Relaxed structures: NiSi

In NiSi, a fraction x of the Si atoms was replaced by Ge. Every composition used one cell of 16 atoms with 8 of these sites, and the atoms and the lattice relaxed.

NiSi (P213), relaxed in r2SCAN (VASP):
{"group": "P2_13", "cell": {"a": 4.465}, "sites": [["Ni", "4a", 0.1014, 0.1014, 0.1014], ["Si", "4a", 0.0969, 0.5969, 0.9031]]}

Ni8Si7Ge (R3), relaxed in r2SCAN (VASP):
{"group": "R3", "cell": {"a": 6.341, "c": 15.622}, "sites": [["Ge", "3a", 0, 0, 0.202], ["Ni", "3a", 0, 0, 0.049], ["Ni", "3a", 0, 0, 0.5504], ["Ni", "9b", 0.0258, 0.257, 0.8157], ["Ni", "9b", 0.0303, 0.2711, 0.3184], ["Si", "3a", 0, 0, 0.701], ["Si", "9b", 0.103, 0.7056, 0.5999], ["Si", "9b", 0.1048, 0.7044, 0.0985]]}

Ni2SiGe (P21), relaxed in r2SCAN (VASP):
{"group": "P2_1", "cell": {"a": 4.593, "b": 4.513, "c": 4.616, "beta": 91.5}, "sites": [["Ge", "2a", 0.1533, 0.4012, 0.5946], ["Ni", "2a", 0.1518, 0.6112, 0.0916], ["Ni", "2a", 0.3692, 0.8928, 0.6084], ["Si", "2a", 0.3483, 0.0948, 0.0843]]}

Ni8SiGe7 (R3), relaxed in PBEsol (VASP):
{"group": "R3", "cell": {"a": 6.582, "c": 15.964}, "sites": [["Ge", "3a", 0, 0, 0.294], ["Ge", "9b", 0.0398, 0.7682, 0.5678], ["Ge", "9b", 0.0442, 0.7728, 0.068], ["Ni", "3a", 0, 0, 0.4461], ["Ni", "3a", 0, 0, 0.9439], ["Ni", "9b", 0.089, 0.3894, 0.8495], ["Ni", "9b", 0.1042, 0.4118, 0.3543], ["Si", "3a", 0, 0, 0.7969]]}
